Monoclinic Ti3Te2Se2 from first principles

The starting structure is that of Ti3Se4 (P6_3/m), with half of the Se replaced by Te in one ordered arrangement.

We optimised the atoms and lattice with plane-wave r2SCAN in VASP, keeping the symmetry. We then ran LDA (Quantum ESPRESSO) on the result. For comparison we relaxed it with the machine-learned potential MACE-MPA-0.

Computing times, on virtual CPUs of a shared Intel Xeon server
Method | k-points | One run
r2SCAN (VASP) | 4×9×4 | not given
LDA (Quantum ESPRESSO) | 4×9×4 | 8 min on 8 CPUs
revTPSS (VASP) | 4×9×4 | not given
MACE-MPA-0 | n/a | under 1 s on 1 CPU
One run is the wall time to compute the 14-atom cell from scratch, at fixed geometry with those k-points, plus any analysis of its bands, orbitals and charges, which differs between methods.

The density of states is a broadened average over interpolated bands, and can be 20% or more from the value at the Fermi level itself.

data_Ti3Te2Se2
_symmetry_space_group_name_H-M 'Pm'
_symmetry_Int_Tables_number 6
_cell_length_a 10.143
_cell_length_b 3.673
_cell_length_c 10.247
_cell_angle_alpha 90
_cell_angle_beta 119.02
_cell_angle_gamma 90
loop_
_atom_site_label
_atom_site_fract_x
_atom_site_fract_y
_atom_site_fract_z
Ti1 0.6346 0 0.4921
Ti2 0.4965 0.5 0.8602
Ti3 0.1397 0.5 0.6366
Ti4 0.8743 0 0.3622
Ti5 0.4959 0 0.1439
Ti6 0.3529 0.5 0.4859
Se1 0.3539 0 0.3091
Se2 0.0513 0.5 0.3577
Se3 0.6707 0.5 0.3311
Se4 0.3331 0 0.6636
Te1 0.9513 0 0.657
Te2 0.6518 0.5 0.6973
Te3 0.2884 0.5 0.9578
Te4 0.7056 0 0.0457

At 0 K, MACE-MPA-0 finds no imaginary vibration in a supercell of 56 atoms.

Property | Method and value
Formation energy (eV/atom) | r2SCAN gives −1.117, MACE-MPA-0 gives −0.983
Bulk modulus (GPa) | MACE-MPA-0 gives 47
Density of states within 0.4 eV of E_F (states/eV per atom) | r2SCAN gives 0.63, LDA gives 0.69